Relaxed structures: Nb2W2S7Te

One point defect at a time was put into Nb2W2S7Te: S vacancy (site 1 of 7); Nb vacancy (4-fold site). The perfect cell has 24 atoms. Its lattice was held, and the atoms relaxed.

Nb2W2S7Te (P1), relaxed in r2SCAN+D3(BJ):
24
Lattice="0.0015 -6.4704 0.0001 1.2195 3.235 -5.596 11.8195 1.6149 5.3692" pbc="T T T"
Nb 4.342 -1.618 -4.012
Nb 4.341 1.617 -4.012
Te 2.077 -3.236 -3.427
Te 2.076 -0.001 -3.427
S 5.576 0 -2.7
S 5.575 3.235 -2.7
W 3.685 -3.236 -1.159
W 3.684 -0.001 -1.159
S 2.004 -4.854 -0.585
S 2.003 -1.619 -0.585
S 8.119 -3.238 -0.328
S 8.118 -0.003 -0.328
S 5.017 -1.618 0.042
S 5.016 1.617 0.042
S 11.157 -0.002 0.33
S 11.157 3.233 0.33
Nb 9.43 -1.62 0.953
Nb 9.429 1.615 0.953
S 7.525 -4.855 2.543
S 7.524 -1.62 2.543
S 10.505 -1.619 3.194
S 10.504 1.616 3.194
W 8.811 -3.237 3.79
W 8.81 -0.002 3.79

Nb2W2S7Te (P1), relaxed in rVV10:
24
Lattice="0.0014 -6.5676 0.0001 1.2345 3.2836 -5.6683 11.9092 1.6392 5.4266" pbc="T T T"
Nb 4.379 -1.642 -4.06
Nb 4.378 1.641 -4.06
Te 2.079 -3.285 -3.479
Te 2.078 -0.001 -3.479
S 5.633 0 -2.735
S 5.632 3.283 -2.735
W 3.714 -3.285 -1.175
W 3.714 -0.001 -1.175
S 2.008 -4.927 -0.592
S 2.007 -1.643 -0.592
S 8.177 -3.286 -0.342
S 8.176 -0.003 -0.343
S 5.067 -1.642 0.045
S 5.067 1.641 0.045
S 11.257 -0.002 0.324
S 11.256 3.282 0.324
Nb 9.506 -1.644 0.956
Nb 9.505 1.64 0.956
S 7.572 -4.928 2.561
S 7.572 -1.644 2.561
S 10.601 -1.644 3.224
S 10.601 1.64 3.224
W 8.881 -3.286 3.825
W 8.88 -0.002 3.825

A neutral S vacancy (site 1 of 7) in Nb2W2S7Te (P1), 24-atom cell, relaxed in r2SCAN+D3(BJ):
23
Lattice="0.0015 -6.4704 0.0001 1.2195 3.235 -5.596 11.8195 1.6149 5.3692" pbc="T T T"
Nb 4.321 -1.742 -3.908
Nb 4.32 1.743 -3.908
Te 2.031 -3.235 -3.459
Te 2.186 0 -3.429
S 5.54 0.001 -2.678
W 3.69 -3.235 -1.26
W 3.666 0 -1.145
S 2.01 -4.818 -0.539
S 2.009 -1.652 -0.54
S 8.126 -3.239 -0.343
S 8.12 -0.003 -0.343
S 4.981 -1.66 0.026
S 4.98 1.661 0.026
S 11.164 -0.002 0.317
S 11.164 3.232 0.318
Nb 9.436 -1.62 0.938
Nb 9.436 1.614 0.938
S 7.533 -4.857 2.527
S 7.532 -1.62 2.528
S 10.509 -1.621 3.179
S 10.513 1.616 3.178
W 8.817 -3.239 3.777
W 8.82 -0.002 3.777

A neutral S vacancy (site 1 of 7) in Nb2W2S7Te (P1), 24-atom cell, relaxed in rVV10:
23
Lattice="0.0014 -6.5676 0.0001 1.2345 3.2836 -5.6683 11.9092 1.6392 5.4266" pbc="T T T"
Nb 4.366 -1.772 -3.96
Nb 4.365 1.773 -3.96
Te 2.025 -3.284 -3.513
Te 2.188 0 -3.474
S 5.6 0.001 -2.719
W 3.729 -3.283 -1.276
W 3.704 0.001 -1.158
S 2.023 -4.892 -0.547
S 2.022 -1.675 -0.547
S 8.179 -3.288 -0.356
S 8.174 -0.003 -0.356
S 5.04 -1.684 0.028
S 5.039 1.686 0.028
S 11.259 -0.002 0.312
S 11.259 3.28 0.313
Nb 9.507 -1.645 0.941
Nb 9.508 1.638 0.942
S 7.575 -4.93 2.547
S 7.575 -1.644 2.548
S 10.601 -1.646 3.21
S 10.605 1.64 3.209
W 8.882 -3.288 3.813
W 8.885 -0.002 3.813

A neutral Nb vacancy (4-fold site) in Nb2W2S7Te (P1), 24-atom cell, relaxed in r2SCAN+D3(BJ):
23
Lattice="0.0015 -6.4704 0.0001 1.2195 3.235 -5.596 11.8195 1.6149 5.3692" pbc="T T T"
Nb 4.359 1.577 -3.914
Te 2.041 0.086 -3.405
Te 1.945 -3.55 -3.324
S 5.284 -2.993 -2.924
S 5.592 0.038 -2.661
W 3.786 -3.37 -1.192
W 3.726 0.065 -1.207
S 2.102 -1.668 -0.616
S 2.12 -4.938 -0.366
S 8.117 -3.225 -0.328
S 8.117 0.007 -0.325
S 5.142 1.658 -0.073
S 5.023 -1.614 0.013
S 11.159 0.006 0.335
S 11.147 3.244 0.317
Nb 9.425 -1.606 0.956
Nb 9.427 1.622 0.956
S 7.519 -4.837 2.536
S 7.516 -1.61 2.538
S 10.494 -1.606 3.198
S 10.501 1.629 3.196
W 8.805 -3.226 3.792
W 8.8 0.013 3.78

A neutral Nb vacancy (4-fold site) in Nb2W2S7Te (P1), 24-atom cell, relaxed in rVV10:
23
Lattice="0.0014 -6.5676 0.0001 1.2345 3.2836 -5.6683 11.9092 1.6392 5.4266" pbc="T T T"
Nb 4.408 1.609 -3.966
Te 2.059 0.069 -3.467
Te 1.961 -3.565 -3.387
S 5.356 -3.042 -2.958
S 5.639 0.028 -2.711
W 3.826 -3.41 -1.208
W 3.762 0.073 -1.221
S 2.116 -1.685 -0.621
S 2.117 -5.001 -0.399
S 8.167 -3.279 -0.336
S 8.17 0.002 -0.333
S 5.192 1.686 -0.066
S 5.082 -1.631 0.015
S 11.253 0.001 0.335
S 11.239 3.288 0.315
Nb 9.496 -1.636 0.964
Nb 9.497 1.643 0.964
S 7.56 -4.915 2.561
S 7.558 -1.64 2.563
S 10.584 -1.634 3.234
S 10.591 1.647 3.231
W 8.87 -3.28 3.832
W 8.861 0.008 3.821
